Relaxed structures: TaNbP2

In TaNbP2, one Ta atom in 9 (site 2 of 2) was replaced by Zr, Mo or Hf. All runs used one cell of 36 atoms, in which the atoms and the lattice relaxed.

Zr substituting for Ta (site 2 of 2) in TaNbP2 (C2), 1 in 9, relaxed in r2SCAN (VASP):
36
Lattice="-0.0008 -5.7384 7.083 -0.0008 5.7384 7.083 -7.0839 5.7384 0.0008" pbc="T T T"
P -3.538 3.815 1.184
Ta -0.012 -0.013 2.36
P -2.358 0.959 2.362
Ta -3.553 2.87 3.541
P -5.904 3.829 3.542
P -1.227 3.844 3.548
Ta -2.352 -0.003 4.724
P -4.723 0.945 4.714
P -0.015 0.928 4.742
Ta -4.712 5.726 4.723
P -1.186 -1.924 5.9
Nb -5.913 2.863 5.889
Nb -1.198 2.863 5.908
P -3.553 3.816 5.898
P -5.917 9.573 5.95
P -0.001 -4.79 7.093
Nb -4.719 -0.01 7.085
Nb -0.005 -0.01 7.082
P -2.362 0.941 7.083
Nb -2.362 5.729 7.083
P -4.723 6.687 7.073
P -5.891 3.835 8.217
Nb -1.173 -2.867 8.266
Nb -3.526 2.863 8.258
P -1.171 3.816 8.269
Nb -5.895 8.601 8.278
Ta -2.373 -0.003 9.443
P -4.709 0.928 9.425
Ta -4.722 5.748 9.435
P -0.001 0.945 9.452
Zr -5.904 2.877 10.625
Ta -1.171 2.87 10.625
P -3.497 3.844 10.618
Ta -0.003 0.009 11.814
P -2.367 0.959 11.805
Nb -3.552 2.871 12.983

Zr substituting for Ta (site 2 of 2) in TaNbP2 (C2), 1 in 9, relaxed in PBEsol (VASP):
36
Lattice="0.0027 -5.6724 7.0453 0.0027 5.6724 7.0453 -7.0462 5.6724 -0.0027" pbc="T T T"
P -3.519 3.769 1.172
Ta -0.009 -0.011 2.35
P -2.342 0.946 2.345
Ta -3.533 2.84 3.521
P -5.87 3.779 3.52
P -1.214 3.794 3.53
Ta -2.337 0 4.696
P -4.697 0.93 4.69
P -0.011 0.917 4.717
Ta -4.686 5.662 4.694
P -1.176 -1.904 5.871
Nb -5.878 2.832 5.855
Nb -1.187 2.832 5.875
P -3.53 3.769 5.869
P -5.883 9.458 5.914
Nb -4.691 -0.007 7.045
Nb -0.001 -0.007 7.044
P -2.346 0.928 7.044
Nb -2.346 5.666 7.044
P -4.694 6.61 7.032
P 0.002 -4.735 7.056
Nb -1.163 -2.829 8.222
Nb -3.505 2.832 8.214
P -5.855 3.786 8.172
P -1.162 3.769 8.22
Nb -5.86 8.505 8.231
Ta -2.355 0 9.392
P -4.682 0.917 9.372
Ta -4.69 5.683 9.382
P -7.041 6.602 9.396
Zr -5.868 2.848 10.566
Ta -1.16 2.84 10.568
P -3.478 3.794 10.558
P -2.35 0.946 11.743
Ta 0.001 0.011 11.752
Nb -3.527 2.844 12.912

Mo substituting for Ta (site 2 of 2) in TaNbP2 (C2), 1 in 9, relaxed in r2SCAN (VASP):
36
Lattice="0.0016 -5.7122 7.0494 0.0016 5.7122 7.0494 -7.0489 5.7122 -0.0017" pbc="T T T"
P -2.357 0.946 2.349
Ta -0.002 -0.002 2.359
Ta -3.514 2.856 3.524
P -5.873 3.8 3.523
Ta -2.341 0.004 4.697
P -4.689 0.955 4.699
Ta -4.695 5.71 4.689
P -7.03 6.67 4.687
P -1.181 -1.905 5.874
Nb -5.88 2.848 5.88
Nb -1.173 2.855 5.863
P -3.526 3.801 5.875
P 0.001 -4.774 7.049
Nb -4.698 -0.003 7.046
P -2.348 0.951 7.049
Nb -2.348 5.699 7.049
P -4.697 6.65 7.049
Nb 0.002 -0.003 7.051
Nb -1.171 -2.859 8.221
P -3.515 -1.905 8.224
Nb -3.523 2.855 8.234
P -1.17 3.801 8.223
Nb -5.865 8.56 8.216
P -5.873 3.794 8.252
Ta -2.355 0.004 9.4
P -4.715 0.957 9.409
P -0.007 0.955 9.398
Ta -4.707 5.703 9.401
P -1.146 -1.909 10.567
Mo -5.872 2.858 10.573
Ta -1.182 2.856 10.573
P -3.548 3.804 10.58
P -2.339 0.946 11.748
Ta -7.036 5.703 11.745
Nb -3.524 2.854 12.926
P -5.871 3.794 12.893

Mo substituting for Ta (site 2 of 2) in TaNbP2 (C2), 1 in 9, relaxed in PBEsol (VASP):
36
Lattice="0.0034 -5.6499 7.0121 0.0034 5.6499 7.0121 -7.0117 5.6499 -0.0034" pbc="T T T"
Ta -0.003 0.001 2.345
P -2.345 0.933 2.333
Ta -3.494 2.829 3.505
P -5.841 3.754 3.503
Ta -2.328 0.005 4.671
P -4.664 0.944 4.677
Ta -4.668 5.651 4.664
P -6.993 6.597 4.663
P -1.172 -1.887 5.846
Nb -5.848 2.821 5.848
Nb -1.165 2.827 5.833
P -3.505 3.756 5.846
P 0.002 -4.724 7.01
Nb -4.672 -0.001 7.008
P -2.334 0.939 7.011
Nb -7.008 5.649 7.01
Nb -2.334 5.64 7.011
P -4.67 6.576 7.012
Nb -1.163 -2.827 8.176
P -3.496 -1.887 8.176
Nb -3.502 2.827 8.189
P -5.841 3.749 8.205
P -1.162 3.756 8.176
Nb -5.832 8.471 8.17
P -0.004 0.944 9.345
Ta -2.34 0.005 9.351
P -4.687 0.947 9.355
Ta -4.681 5.643 9.352
P -1.135 -1.893 10.51
Mo -5.838 2.828 10.515
Ta -1.174 2.829 10.517
P -3.529 3.757 10.524
P -2.323 0.933 11.689
Ta -6.995 5.643 11.678
P -5.834 3.749 12.825
Nb -3.501 2.823 12.858

Hf substituting for Ta (site 2 of 2) in TaNbP2 (C2), 1 in 9, relaxed in r2SCAN (VASP):
36
Lattice="-0.0018 -5.7331 7.0777 -0.0018 5.7331 7.0777 -7.0786 5.7331 0.0018" pbc="T T T"
P -3.534 3.81 1.183
Ta -0.013 -0.009 2.358
P -2.359 0.956 2.36
Ta -3.549 2.868 3.539
P -5.9 3.827 3.54
P -1.217 3.836 3.544
Ta -2.35 -0.004 4.719
P -4.719 0.946 4.713
P -0.012 0.938 4.734
Ta -4.708 5.724 4.721
P -1.186 -1.923 5.896
Nb -5.91 2.861 5.888
Nb -1.197 2.861 5.904
P -3.552 3.814 5.894
P -5.911 9.56 5.936
P -0.002 -4.788 7.085
Nb -4.718 -0.011 7.081
Nb -0.005 -0.011 7.076
P -2.361 0.94 7.078
Nb -2.361 5.723 7.078
P -4.72 6.679 7.071
P -5.89 3.827 8.223
Nb -1.171 -2.868 8.263
Nb -3.525 2.861 8.253
P -1.171 3.814 8.263
Nb -5.892 8.594 8.27
Ta -2.373 -0.004 9.437
P -4.711 0.938 9.423
P -0.004 0.946 9.444
Ta -4.723 5.739 9.433
Hf -5.902 2.877 10.618
Ta -1.174 2.868 10.618
P -3.506 3.836 10.613
P -2.364 0.956 11.796
Ta -7.08 5.739 11.803
Nb -3.554 2.865 12.972

Hf substituting for Ta (site 2 of 2) in TaNbP2 (C2), 1 in 9, relaxed in PBEsol (VASP):
36
Lattice="0.0005 -5.6679 7.0412 0.0005 5.6679 7.0412 -7.0421 5.6679 -0.0005" pbc="T T T"
P -3.516 3.765 1.172
Ta -0.01 -0.007 2.348
P -2.344 0.944 2.344
Ta -3.53 2.838 3.52
P -5.868 3.777 3.52
P -1.207 3.787 3.527
Ta -2.337 -0.001 4.694
P -4.694 0.931 4.69
P -0.009 0.926 4.711
Ta -4.684 5.661 4.693
P -1.178 -1.903 5.869
Nb -5.877 2.831 5.856
Nb -1.188 2.831 5.872
P -3.53 3.767 5.866
P -5.88 9.447 5.905
P 0 -4.733 7.05
Nb -4.692 -0.007 7.043
Nb -0.002 -0.007 7.039
P -2.347 0.927 7.041
Nb -2.347 5.661 7.041
P -4.694 6.603 7.032
Nb -1.163 -2.83 8.22
Nb -3.506 2.831 8.21
P -5.856 3.779 8.177
P -1.164 3.767 8.216
Nb -5.859 8.499 8.226
Ta -2.357 -0.001 9.389
P -4.685 0.926 9.371
P 0.001 0.931 9.392
Ta -4.694 5.676 9.382
Hf -5.868 2.848 10.561
Ta -1.164 2.838 10.563
P -3.487 3.787 10.555
Ta 0.001 0.008 11.742
P -2.35 0.944 11.738
Nb -3.531 2.838 12.904
